Relaxed structures: MgGa2

In MgGa2, one Mg atom in 9 was replaced by Al, Zn or In. All runs used one cell of 27 atoms, in which the atoms and the lattice relaxed.

MgGa2 (I4/mmm), relaxed in r2SCAN+D4:
{"group": "I4/mmm", "cell": {"a": 3.014, "c": 11.911}, "sites": [["Ga", "4e", 0, 0, 0.3301], ["Mg", "2a", 0, 0, 0]]}

MgGa2 (I4/mmm), relaxed in HSE06:
{"group": "I4/mmm", "cell": {"a": 3.058, "c": 12.089}, "sites": [["Ga", "4e", 0, 0, 0.3298], ["Mg", "2a", 0, 0, 0]]}

MgGa2 (I4/mmm), relaxed in HSE12:
{"group": "I4/mmm", "cell": {"a": 3.051, "c": 12.088}, "sites": [["Ga", "4e", 0, 0, 0.3297], ["Mg", "2a", 0, 0, 0]]}

Al substituting for Mg in MgGa2 (I4/mmm), 1 in 9, relaxed in r2SCAN:
{"group": "I4/mmm", "cell": {"a": 9.06, "c": 11.947}, "sites": [["Al", "2a", 0, 0, 0], ["Ga", "4e", 0, 0, 0.3309], ["Ga", "16m", 0.1637, 0.1637, 0.1662], ["Ga", "16n", 0, 0.3314, 0.3278], ["Mg", "8h", 0.1666, 0.1666, 0.5], ["Mg", "8i", 0, 0.3314, 0]]}

Al substituting for Mg in MgGa2 (I4/mmm), 1 in 9, relaxed in PBEsol:
{"group": "I4/mmm", "cell": {"a": 9.059, "c": 11.924}, "sites": [["Al", "2a", 0, 0, 0], ["Ga", "4e", 0, 0, 0.3303], ["Ga", "16m", 0.1644, 0.1644, 0.1673], ["Ga", "16n", 0, 0.3322, 0.328], ["Mg", "8h", 0.1666, 0.1666, 0.5], ["Mg", "8i", 0, 0.3313, 0]]}

Al substituting for Mg in MgGa2 (I4/mmm), 1 in 9, relaxed in r2SCAN+D4:
{"group": "I4/mmm", "cell": {"a": 9.006, "c": 11.898}, "sites": [["Al", "2a", 0, 0, 0], ["Ga", "4e", 0, 0, 0.3309], ["Ga", "16m", 0.1641, 0.1641, 0.1662], ["Ga", "16n", 0, 0.3315, 0.3282], ["Mg", "8h", 0.1665, 0.1665, 0.5], ["Mg", "8i", 0, 0.3314, 0]]}

Al substituting for Mg in MgGa2 (I4/mmm), 1 in 9, relaxed in HSE06:
{"group": "I4/mmm", "cell": {"a": 9.135, "c": 12.08}, "sites": [["Al", "2a", 0, 0, 0], ["Ga", "4e", 0, 0, 0.3302], ["Ga", "16m", 0.1646, 0.1646, 0.1667], ["Ga", "16n", 0, 0.3319, 0.3282], ["Mg", "8h", 0.1665, 0.1665, 0.5], ["Mg", "8i", 0, 0.3312, 0]]}

Al substituting for Mg in MgGa2 (I4/mmm), 1 in 9, relaxed in HSE12:
{"group": "I4/mmm", "cell": {"a": 9.116, "c": 12.076}, "sites": [["Al", "2a", 0, 0, 0], ["Ga", "4e", 0, 0, 0.33], ["Ga", "16m", 0.1646, 0.1646, 0.1667], ["Ga", "16n", 0, 0.3317, 0.328], ["Mg", "8h", 0.1665, 0.1665, 0.5], ["Mg", "8i", 0, 0.3312, 0]]}

Zn substituting for Mg in MgGa2 (I4/mmm), 1 in 9, relaxed in r2SCAN:
{"group": "I4/mmm", "cell": {"a": 9.034, "c": 11.987}, "sites": [["Ga", "4e", 0, 0, 0.331], ["Ga", "16m", 0.1645, 0.1645, 0.1701], ["Ga", "16n", 0, 0.3346, 0.3304], ["Mg", "8h", 0.1668, 0.1668, 0.5], ["Mg", "8i", 0, 0.3254, 0], ["Zn", "2a", 0, 0, 0]]}

Zn substituting for Mg in MgGa2 (I4/mmm), 1 in 9, relaxed in PBEsol:
{"group": "I4/mmm", "cell": {"a": 9.033, "c": 11.955}, "sites": [["Ga", "4e", 0, 0, 0.331], ["Ga", "16m", 0.1643, 0.1643, 0.1701], ["Ga", "16n", 0, 0.3343, 0.3299], ["Mg", "8h", 0.167, 0.167, 0.5], ["Mg", "8i", 0, 0.3259, 0], ["Zn", "2a", 0, 0, 0]]}

Zn substituting for Mg in MgGa2 (I4/mmm), 1 in 9, relaxed in r2SCAN+D4:
{"group": "I4/mmm", "cell": {"a": 8.981, "c": 11.931}, "sites": [["Ga", "4e", 0, 0, 0.3313], ["Ga", "16m", 0.1646, 0.1646, 0.1701], ["Ga", "16n", 0, 0.3346, 0.3307], ["Mg", "8h", 0.1668, 0.1668, 0.5], ["Mg", "8i", 0, 0.3255, 0], ["Zn", "2a", 0, 0, 0]]}

Zn substituting for Mg in MgGa2 (I4/mmm), 1 in 9, relaxed in HSE06:
{"group": "I4/mmm", "cell": {"a": 9.124, "c": 12.102}, "sites": [["Ga", "4e", 0, 0, 0.3309], ["Ga", "16m", 0.1648, 0.1648, 0.1699], ["Ga", "16n", 0, 0.3341, 0.3301], ["Mg", "8h", 0.1668, 0.1668, 0.5], ["Mg", "8i", 0, 0.3268, 0], ["Zn", "2a", 0, 0, 0]]}

Zn substituting for Mg in MgGa2 (I4/mmm), 1 in 9, relaxed in HSE12:
{"group": "I4/mmm", "cell": {"a": 9.107, "c": 12.098}, "sites": [["Ga", "4e", 0, 0, 0.3308], ["Ga", "16m", 0.1648, 0.1648, 0.17], ["Ga", "16n", 0, 0.334, 0.33], ["Mg", "8h", 0.1668, 0.1668, 0.5], ["Mg", "8i", 0, 0.3269, 0], ["Zn", "2a", 0, 0, 0]]}

In substituting for Mg in MgGa2 (I4/mmm), 1 in 9, relaxed in r2SCAN:
{"group": "I4/mmm", "cell": {"a": 9.105, "c": 12.09}, "sites": [["Ga", "4e", 0, 0, 0.3278], ["Ga", "16m", 0.1707, 0.1707, 0.1718], ["Ga", "16n", 0, 0.3349, 0.3308], ["In", "2a", 0, 0, 0], ["Mg", "8h", 0.1658, 0.1658, 0.5], ["Mg", "8i", 0, 0.3317, 0]]}

In substituting for Mg in MgGa2 (I4/mmm), 1 in 9, relaxed in PBEsol:
{"group": "I4/mmm", "cell": {"a": 9.109, "c": 12.045}, "sites": [["Ga", "4e", 0, 0, 0.3281], ["Ga", "16m", 0.1699, 0.1699, 0.1722], ["Ga", "16n", 0, 0.3348, 0.3301], ["In", "2a", 0, 0, 0], ["Mg", "8h", 0.166, 0.166, 0.5], ["Mg", "8i", 0, 0.3321, 0]]}

In substituting for Mg in MgGa2 (I4/mmm), 1 in 9, relaxed in r2SCAN+D4:
{"group": "I4/mmm", "cell": {"a": 9.05, "c": 12.043}, "sites": [["Ga", "4e", 0, 0, 0.3279], ["Ga", "16m", 0.1707, 0.1707, 0.1716], ["Ga", "16n", 0, 0.3348, 0.331], ["In", "2a", 0, 0, 0], ["Mg", "8h", 0.1658, 0.1658, 0.5], ["Mg", "8i", 0, 0.3318, 0]]}

In substituting for Mg in MgGa2 (I4/mmm), 1 in 9, relaxed in HSE06:
{"group": "I4/mmm", "cell": {"a": 9.183, "c": 12.218}, "sites": [["Ga", "4e", 0, 0, 0.3279], ["Ga", "16m", 0.1703, 0.1703, 0.1716], ["Ga", "16n", 0, 0.3348, 0.3305], ["In", "2a", 0, 0, 0], ["Mg", "8h", 0.166, 0.166, 0.5], ["Mg", "8i", 0, 0.3324, 0]]}

In substituting for Mg in MgGa2 (I4/mmm), 1 in 9, relaxed in HSE12:
{"group": "I4/mmm", "cell": {"a": 9.163, "c": 12.213}, "sites": [["Ga", "4e", 0, 0, 0.3275], ["Ga", "16m", 0.1703, 0.1703, 0.1715], ["Ga", "16n", 0, 0.3345, 0.3302], ["In", "2a", 0, 0, 0], ["Mg", "8h", 0.1659, 0.1659, 0.5], ["Mg", "8i", 0, 0.3325, 0]]}
